Co4SiO7 (P63)

The starting structure is that of Mn4SiO7 (P63), with Mn replaced by Co.

Method
VASP relaxed the atoms and the lattice in PBE+U, with PBE PAW potentials (O, Si, Co), a 520 eV cutoff, Gaussian smearing of 0.05 eV, U = 3.32 eV on Co d and 4×4×5 k-points along the computed cell's own vectors. r2SCAN was run once at that geometry, with no U, from the same starting spins. The spins are collinear and spin–orbit coupling is left out, so no moment has an orbital part. An atom's moment is the part within a sphere round it, so the atoms' moments needn't add up to the cell's. In a test, such moments on V to Ni lay typically 0.2 to 0.4 μB from measured ordered moments. In a test, a search of spin orders like the one below ended with antiparallel spins for three in four known antiferromagnets, and with parallel ones for seven in eight ferromagnets.

Computing times, on virtual CPUs of a shared Intel Xeon server
Method | k-points | Work | Runs | Total CPU time
PBE+U (VASP) | 4×4×5 | 1 cell of 24 atoms, relaxed | 14 | 25 h
r2SCAN (VASP) | 4×4×5 | 1 cell of 24 atoms, fixed geometry | 1 | 86 min
A total includes any relaxation, mostly from another method's geometry, and further runs for band edges, spin states, other properties or references, whose cells and meshes can differ.

In a metal, r2SCAN tends to overstate moments. The PBE+U formation energy is against the pure elements, each relaxed by the same method but with no U on Co. It includes the fitted corrections of Wang et al. (2021) that the Materials Project uses: −0.687 eV for each O and −1.638 eV for each Co. In a test on known compounds, such values lay typically 0.05 eV per atom from measured enthalpies, and over 0.18 in one case of ten. It doesn't show whether the crystal is stable against other compounds.

Structure
The crystal is hexagonal (P63). Its 24-atom cell in fractional coordinates:
a, b, c = 7.79, 7.79, 4.717 Å; α, β, γ = 90°, 90°, 120°
O 0.6667 0.3333 0.2145
O 0.3333 0.6667 0.7145
O 0.1566 0.9424 0.743
O 0.9424 0.7858 0.243
O 0.2142 0.1566 0.243
O 0.7858 0.8434 0.743
O 0.0576 0.2142 0.743
O 0.8434 0.0576 0.243
O 0.3792 0.8783 0.2092
O 0.8783 0.4991 0.7092
O 0.5009 0.3792 0.7092
O 0.4991 0.6208 0.2092
O 0.6208 0.1217 0.7092
O 0.1217 0.5009 0.2092
Si 0.3333 0.6667 0.0601
Si 0.6667 0.3333 0.5601
Co 0 0 0.4909
Co 0.7118 0.5935 0.99
Co 0.4065 0.1183 0.99
Co 0.8817 0.2882 0.99
Co 0 0 0.9909
Co 0.1183 0.7118 0.49
Co 0.5935 0.8817 0.49
Co 0.2882 0.4065 0.49

Spin moments in μB, in the same order of atoms:
PBE+U: 0.06 0.06 0.00 0.00 0.00 0.00 0.00 0.00 0.07 0.07 0.07 0.07 0.07 0.07 0.01 0.01 0.62 2.66 2.66 2.66 0.62 2.66 2.66 2.66
r2SCAN: 0.12 0.12 0.15 0.15 0.15 0.15 0.15 0.15 0.14 0.14 0.14 0.14 0.14 0.14 0.00 0.00 0.52 2.78 2.78 2.78 0.52 2.78 2.78 2.78

Results
Net spin moment of the 24-atom cell: PBE+U gives 18.01 μB, r2SCAN gives 20.00 μB
Formation energy: PBE+U gives −1.734 eV/atom
Volume: PBE+U gives 10.33 Å³ per atom

In PBE+U the state given has parallel spins, and no gap or one of under 0.1 eV. Its spins started with sizes of 4 μB on Co. The crystal was first relaxed from a start with parallel spins, and two other patterns of signs were then tried at that geometry. The first state is the one given. The nearest other had antiparallel spins that cancel, and lay 20 meV per atom of Co above it. An order that wasn't tried may lie lower. The relaxation kept the symmetry of the atoms and their starting spins. Any distortions of under 0.02 Å were then averaged out. r2SCAN reached another spin state than PBE+U did.